Relaxed structures: GeCrTe3

In a sheet of GeCrTe3, every Cr atom was replaced by Mo or W. Each began in the structure of GeCrTe3, and the atoms and the in-plane lattice relaxed within its symmetry.

A sheet of GeCrTe3, spin-polarized, relaxed in PBEsol (GPAW):
10
Lattice="6.7744 0 0 -3.3872 5.8668 0 0 0 16.4016" pbc="T T F"
Te 4.227 0 6.5
Te 1.274 2.206 6.5
Te -2.113 3.66 6.5
Ge 0 0 7.004
Cr 3.387 1.956 8.201
Cr 0 3.911 8.201
Ge 0 0 9.398
Te 2.548 0 9.902
Te -1.274 2.206 9.902
Te 2.113 3.66 9.902

A sheet of GeMoTe3, spin-polarized, not the ground state, unstable to distortion according to a learned potential, relaxed in PBEsol (GPAW):
10
Lattice="6.8504 0 0 -3.4252 5.9326 0 0 0 16.4671" pbc="T T F"
Te 4.307 0 6.48
Te 1.272 2.203 6.48
Te -2.153 3.73 6.48
Ge 0 0 7.028
Mo 3.425 1.978 8.234
Mo 0 3.955 8.234
Ge 0 0 9.439
Te 2.544 0 9.987
Te -1.272 2.203 9.987
Te 2.153 3.73 9.987

A sheet of GeWTe3, unstable to distortion according to a learned potential, relaxed in PBEsol (GPAW):
10
Lattice="6.6983 0 0 -3.3492 5.8009 0 0 0 16.4671" pbc="T T F"
Te 4.23 0 6.443
Te 1.234 2.138 6.443
Te -2.115 3.663 6.443
Ge 0 0 7.033
W 3.349 1.934 8.234
W 0 3.867 8.234
Ge 0 0 9.434
Te 2.468 0 10.024
Te -1.234 2.138 10.024
Te 2.115 3.663 10.024
